Relaxed structures: Pd3NiGa4

The amount of Zn in Pd3NiGa4 was varied, by putting it in place of one Ga atom (next to 6 Ga, 1 Ni and 6 Pd) in cells of 32, 16 and 8 atoms. In each cell the atoms and the lattice relaxed.

Pd3NiGa4 (R3), relaxed in PBEsol (our DFT code):
{"group": "R3", "cell": {"a": 6.844, "c": 8.272}, "sites": [["Ga", "3a", 0, 0, 0.7093], ["Ga", "9b", 0.1041, 0.7143, 0.9059], ["Ni", "3a", 0, 0, 0.0023], ["Pd", "9b", 0.0227, 0.2611, 0.4777]]}

Pd3NiGa4 (R3), relaxed in AM05 (VASP):
{"group": "R3", "cell": {"a": 6.837, "c": 8.263}, "sites": [["Ga", "3a", 0, 0, 0.7094], ["Ga", "9b", 0.1041, 0.7139, 0.9059], ["Ni", "3a", 0, 0, 0.0026], ["Pd", "9b", 0.0233, 0.2613, 0.4776]]}

Pd3NiGa4 (R3), relaxed in r2SCAN+rVV10 (our DFT code):
{"group": "R3", "cell": {"a": 6.849, "c": 8.268}, "sites": [["Ga", "3a", 0, 0, 0.7098], ["Ga", "9b", 0.1041, 0.7146, 0.9055], ["Ni", "3a", 0, 0, 0.0027], ["Pd", "9b", 0.0228, 0.261, 0.4778]]}

Pd3NiGa4 (R3), relaxed in HSE06 (our DFT code):
{"group": "R3", "cell": {"a": 6.881, "c": 8.33}, "sites": [["Ga", "3a", 0, 0, 0.7087], ["Ga", "9b", 0.104, 0.7154, 0.9064], ["Ni", "3a", 0, 0, 0.0005], ["Pd", "9b", 0.0209, 0.2603, 0.478]]}

Pd3NiGa4 (R3), relaxed in WC (SIESTA):
{"group": "R3", "cell": {"a": 6.889, "c": 8.289}, "sites": [["Ga", "3a", 0, 0, 0.71], ["Ga", "9b", 0.1042, 0.7154, 0.9053], ["Ni", "3a", 0, 0, 0.0032], ["Pd", "9b", 0.0222, 0.2601, 0.4778]]}

Zn substituting for Ga (next to 6 Ga, 1 Ni and 6 Pd) in Pd3NiGa4 (R3), 6.25% Zn, relaxed in r2SCAN (our DFT code):
{"group": "R3", "cell": {"a": 13.768, "c": 8.272}, "sites": [["Ga", "9b", 0.05, 0.1909, 0.0965], ["Ga", "9b", 0.0515, 0.6938, 0.095], ["Ga", "9b", 0.1399, 0.0242, 0.7602], ["Ga", "9b", 0.1446, 0.4504, 0.0929], ["Ga", "9b", 0.1662, 0.3335, 0.6238], ["Ni", "3a", 0, 0, 0.9897], ["Ni", "9b", 0.0001, 0.5003, 0.9968], ["Pd", "9b", 0.0102, 0.3789, 0.5221], ["Pd", "9b", 0.012, 0.8801, 0.5242], ["Pd", "9b", 0.0364, 0.8228, 0.8568], ["Pd", "9b", 0.1767, 0.7138, 0.8554], ["Zn", "3a", 0, 0, 0.2891]]}

Zn substituting for Ga (next to 6 Ga, 1 Ni and 6 Pd) in Pd3NiGa4 (R3), 6.25% Zn, relaxed in PBEsol (our DFT code):
{"group": "R3", "cell": {"a": 13.697, "c": 8.249}, "sites": [["Ga", "9b", 0.0503, 0.1915, 0.0962], ["Ga", "9b", 0.0517, 0.6943, 0.0946], ["Ga", "9b", 0.1393, 0.0239, 0.7599], ["Ga", "9b", 0.1448, 0.4501, 0.0926], ["Ga", "9b", 0.1663, 0.3334, 0.6242], ["Ni", "3a", 0, 0, 0.9903], ["Ni", "9b", 0, 0.5002, 0.9968], ["Pd", "9b", 0.0108, 0.3793, 0.5224], ["Pd", "9b", 0.0123, 0.8804, 0.5242], ["Pd", "9b", 0.0362, 0.8224, 0.857], ["Pd", "9b", 0.1771, 0.7141, 0.8556], ["Zn", "3a", 0, 0, 0.2893]]}

Zn substituting for Ga (next to 6 Ga, 1 Ni and 6 Pd) in Pd3NiGa4 (R3), 6.25% Zn, relaxed in r2SCAN+rVV10 (our DFT code):
{"group": "R3", "cell": {"a": 13.714, "c": 8.236}, "sites": [["Ga", "9b", 0.0501, 0.1912, 0.0966], ["Ga", "9b", 0.0515, 0.694, 0.0951], ["Ga", "9b", 0.1397, 0.0241, 0.7603], ["Ga", "9b", 0.1447, 0.4503, 0.0931], ["Ga", "9b", 0.1663, 0.3335, 0.6236], ["Ni", "3a", 0, 0, 0.9894], ["Ni", "9b", 0.0001, 0.5002, 0.9961], ["Pd", "9b", 0.0107, 0.3793, 0.5223], ["Pd", "9b", 0.0124, 0.8804, 0.5243], ["Pd", "9b", 0.0363, 0.8224, 0.857], ["Pd", "9b", 0.1771, 0.7141, 0.8556], ["Zn", "3a", 0, 0, 0.2889]]}

Zn substituting for Ga (next to 6 Ga, 1 Ni and 6 Pd) in Pd3NiGa4 (R3), 6.25% Zn, relaxed in HSE06 (our DFT code):
{"group": "R3", "cell": {"a": 13.791, "c": 8.286}, "sites": [["Ga", "9b", 0.0501, 0.1908, 0.0953], ["Ga", "9b", 0.0515, 0.6936, 0.0944], ["Ga", "9b", 0.1403, 0.0245, 0.7596], ["Ga", "9b", 0.1443, 0.4502, 0.0928], ["Ga", "9b", 0.1661, 0.3336, 0.6245], ["Ni", "3a", 0, 0, 0.9893], ["Ni", "9b", 0.0002, 0.5004, 0.9981], ["Pd", "9b", 0.0097, 0.3787, 0.5221], ["Pd", "9b", 0.0116, 0.8795, 0.5247], ["Pd", "9b", 0.0364, 0.823, 0.8568], ["Pd", "9b", 0.1764, 0.7136, 0.8553], ["Zn", "3a", 0, 0, 0.2901]]}

Zn substituting for Ga (next to 6 Ga, 1 Ni and 6 Pd) in Pd3NiGa4 (R3), 12.5% Zn, relaxed in r2SCAN (our DFT code):
{"group": "R3", "cell": {"a": 6.86, "c": 16.638}, "sites": [["Ga", "3a", 0, 0, 0.8545], ["Ga", "9b", 0.0437, 0.2795, 0.6203], ["Ga", "9b", 0.0493, 0.4346, 0.7859], ["Ni", "3a", 0, 0, 0.0012], ["Ni", "3a", 0, 0, 0.5049], ["Pd", "9b", 0.0924, 0.6905, 0.9044], ["Pd", "9b", 0.0937, 0.6857, 0.405], ["Zn", "3a", 0, 0, 0.3554]]}

Zn substituting for Ga (next to 6 Ga, 1 Ni and 6 Pd) in Pd3NiGa4 (R3), 12.5% Zn, relaxed in PBEsol (our DFT code):
{"group": "R3", "cell": {"a": 6.827, "c": 16.574}, "sites": [["Ga", "3a", 0, 0, 0.8544], ["Ga", "9b", 0.0433, 0.2784, 0.6204], ["Ga", "9b", 0.0503, 0.435, 0.7859], ["Ni", "3a", 0, 0, 0.0014], ["Ni", "3a", 0, 0, 0.5047], ["Pd", "9b", 0.093, 0.6912, 0.9043], ["Pd", "9b", 0.0943, 0.6866, 0.4049], ["Zn", "3a", 0, 0, 0.3552]]}

Zn substituting for Ga (next to 6 Ga, 1 Ni and 6 Pd) in Pd3NiGa4 (R3), 12.5% Zn, relaxed in r2SCAN+rVV10 (our DFT code):
{"group": "R3", "cell": {"a": 6.833, "c": 16.564}, "sites": [["Ga", "3a", 0, 0, 0.8546], ["Ga", "9b", 0.0436, 0.2791, 0.6203], ["Ga", "9b", 0.0498, 0.4348, 0.7858], ["Ni", "3a", 0, 0, 0.0016], ["Ni", "3a", 0, 0, 0.505], ["Pd", "9b", 0.093, 0.6912, 0.9043], ["Pd", "9b", 0.0942, 0.6867, 0.4049], ["Zn", "3a", 0, 0, 0.3554]]}

Zn substituting for Ga (next to 6 Ga, 1 Ni and 6 Pd) in Pd3NiGa4 (R3), 12.5% Zn, relaxed in HSE06 (our DFT code):
{"group": "R3", "cell": {"a": 6.866, "c": 16.714}, "sites": [["Ga", "3a", 0, 0, 0.8539], ["Ga", "9b", 0.044, 0.2797, 0.6206], ["Ga", "9b", 0.0494, 0.4352, 0.7864], ["Ni", "3a", 0, 0, 0.0003], ["Ni", "3a", 0, 0, 0.5048], ["Pd", "9b", 0.0915, 0.6902, 0.9042], ["Pd", "9b", 0.0934, 0.6848, 0.4049], ["Zn", "3a", 0, 0, 0.3549]]}

Zn substituting for Ga (next to 6 Ga, 1 Ni and 6 Pd) in Pd3NiGa4 (R3), 25% Zn, relaxed in r2SCAN (our DFT code):
{"group": "R3", "cell": {"a": 6.847, "c": 8.324}, "sites": [["Ga", "9b", 0.096, 0.7151, 0.906], ["Ni", "3a", 0, 0, 0.0108], ["Pd", "9b", 0.0208, 0.2615, 0.4744], ["Zn", "3a", 0, 0, 0.7107]]}

Zn substituting for Ga (next to 6 Ga, 1 Ni and 6 Pd) in Pd3NiGa4 (R3), 25% Zn, relaxed in PBEsol (our DFT code):
{"group": "R3", "cell": {"a": 6.811, "c": 8.296}, "sites": [["Ga", "9b", 0.0969, 0.7145, 0.9062], ["Ni", "3a", 0, 0, 0.0102], ["Pd", "9b", 0.0216, 0.2617, 0.4744], ["Zn", "3a", 0, 0, 0.7104]]}

Zn substituting for Ga (next to 6 Ga, 1 Ni and 6 Pd) in Pd3NiGa4 (R3), 25% Zn, relaxed in AM05 (VASP):
{"group": "R3", "cell": {"a": 6.807, "c": 8.285}, "sites": [["Ga", "9b", 0.0969, 0.7141, 0.9063], ["Ni", "3a", 0, 0, 0.0105], ["Pd", "9b", 0.022, 0.2619, 0.4743], ["Zn", "3a", 0, 0, 0.7104]]}

Zn substituting for Ga (next to 6 Ga, 1 Ni and 6 Pd) in Pd3NiGa4 (R3), 25% Zn, relaxed in r2SCAN+rVV10 (our DFT code):
{"group": "R3", "cell": {"a": 6.822, "c": 8.282}, "sites": [["Ga", "9b", 0.0963, 0.7148, 0.9058], ["Ni", "3a", 0, 0, 0.0113], ["Pd", "9b", 0.0216, 0.2617, 0.4743], ["Zn", "3a", 0, 0, 0.7109]]}

Zn substituting for Ga (next to 6 Ga, 1 Ni and 6 Pd) in Pd3NiGa4 (R3), 25% Zn, relaxed in HSE06 (our DFT code):
{"group": "R3", "cell": {"a": 6.849, "c": 8.387}, "sites": [["Ga", "9b", 0.0969, 0.7152, 0.9072], ["Ni", "3a", 0, 0, 0.0097], ["Pd", "9b", 0.0205, 0.2618, 0.474], ["Zn", "3a", 0, 0, 0.7093]]}

Zn substituting for Ga (next to 6 Ga, 1 Ni and 6 Pd) in Pd3NiGa4 (R3), 25% Zn, relaxed in WC (SIESTA):
{"group": "R3", "cell": {"a": 6.849, "c": 8.288}, "sites": [["Ga", "9b", 0.0965, 0.7159, 0.9054], ["Ni", "3a", 0, 0, 0.0109], ["Pd", "9b", 0.0219, 0.2608, 0.4747], ["Zn", "3a", 0, 0, 0.7112]]}
